Monoclinic CsGdW2O8 from first principles

The starting structure is Materials Project mp-1213254.

Method
VASP relaxed the atoms and the lattice in PBE+U, with PBE PAW potentials (O, Cs_sv, Gd, W_sv), a 520 eV cutoff, Gaussian smearing of 0.05 eV, U = 6.2 eV on W d, U = 6 eV on Gd f and 4×4×4 k-points along the computed cell's own vectors. The spins are collinear and spin–orbit coupling is left out, so no moment has an orbital part. An atom's moment is the part within a sphere round it, so the atoms' moments needn't add up to the cell's. In a test, a search of spin orders like the one below ended with antiparallel spins for three in four known antiferromagnets, and with parallel ones for seven in eight ferromagnets.

Computing times, on virtual CPUs of a shared server
Method | k-points | Work | Runs | Total CPU time
PBE+U (VASP) | 4×4×4 | 1 cell of 24 atoms, relaxed | 5 | 6.5 h
A total includes any relaxation, mostly from another method's geometry, and further runs for band edges, spin states, other properties or references, whose cells and meshes can differ.

The PBE+U formation energy is against the pure elements, each relaxed by the same method but with no U on W. It includes the fitted corrections of Wang et al. (2021) that the Materials Project uses: −0.687 eV for each O and −4.438 eV for each W. In a test on known compounds, such values lay typically 0.05 eV per atom from measured enthalpies, and over 0.18 in one case of ten. It doesn't show whether the crystal is stable against other compounds.

Results
Net spin moment of the 24-atom cell: PBE+U gives 14.00 μB
Formation energy: PBE+U gives −2.652 eV/atom
Volume: PBE+U gives 14.64 Å³ per atom

In PBE+U the state given has parallel spins, and a gap at the computed k-points. Its spins started with sizes of 7 μB on Gd and 0.6 μB on W. The crystal was first relaxed from a start with parallel spins, and one other pattern of signs was then tried at that geometry. The first state is the one given. The other had antiparallel spins that cancel, and lay within 1 meV per atom of Gd of it, above or below. So small a difference leaves the true order open. The relaxation kept the symmetry of the atoms and their starting spins. Any distortions of under 0.02 Å were then averaged out.

Structure
The crystal is monoclinic, C2/c (No. 15), with a = 11.137 Å, b = 10.922 Å, c = 7.562 Å, β = 130.2°. These and the sites are of the conventional cell, and the computed one has 24 atoms.

Element | Site | Position | Spin moment in PBE+U (μB)
O | 8f | 0.3164, 0.0591, 0.0658 | 0.00
O | 8f | 0.2091, 0.1489, 0.6271 | −0.01
O | 8f | 0.0147, 0.3917, 0.4620 | −0.01
O | 8f | 0.1449, 0.0925, 0.2079 | −0.01
Cs | 4e | 0, 0.2008, 3/4 | 0.00
Gd | 4e | 0, 0.2223, 1/4 | 6.84
W | 8f | 0.1912, 0.4948, 0.2095 | 0.00